Ir7Ag (Fmm2)

Ir7Ag was modelled from Co7Ag (Fmm2; itself made from Co by substitution) by replacing Co by Ir.

PBEsol: plane-wave DFT (VASP), gave the structure
PET-OMat-S: machine-learned potential, relaxed for itself

Computing times, on virtual CPUs of a shared Intel Xeon server
Method | k-points | One run
PBEsol (VASP) | 10×10×10 | 2.6 min on 2 CPUs
r2SCAN (VASP) | 10×10×10 | 4.6 min on 8 CPUs
mBEEF (VASP) | 10×10×10 | 5.4 min on 8 CPUs
PET-OMat-S | n/a | under 1 s on 1 CPU
One run is the wall time to compute the 8-atom cell from scratch, at fixed geometry with those k-points, plus any analysis of its bands, orbitals and charges, which differs between methods.

The density of states is a broadened average over interpolated bands, and can be 20% or more from the value at the Fermi level itself.

{"space_group": "Fmm2 (No. 42)", "abc_angstrom": [5.48, 8.829, 9.502], "angles": [90, 90, 90], "sites": [["Ir", "8c", 0, 0.2443, 0.0403], ["Ir", "8d", 0.2496, 0, 0.4583], ["Ir", "8b", 0.25, 0.25, 0.2941], ["Ir", "4a", 0, 0, 0.208], ["Ag", "4a", 0, 0, 0.7067]]}

Method | Formation energy (eV/atom) | Volume per atom (Å³) | Bulk modulus (GPa) | Density of states at E_F (states/eV per atom)
PBEsol | 0.231 | 14.37 | n/a | 1.10
PET-OMat-S | 0.228 | 14.86 | 294 | n/a

It has no band gap in PBEsol, and the states at the Fermi level are mainly Ir d.

At 0 K, PET-OMat-S finds no imaginary vibration in a supercell of 64 atoms. In PBEsol it is unstable against its elements.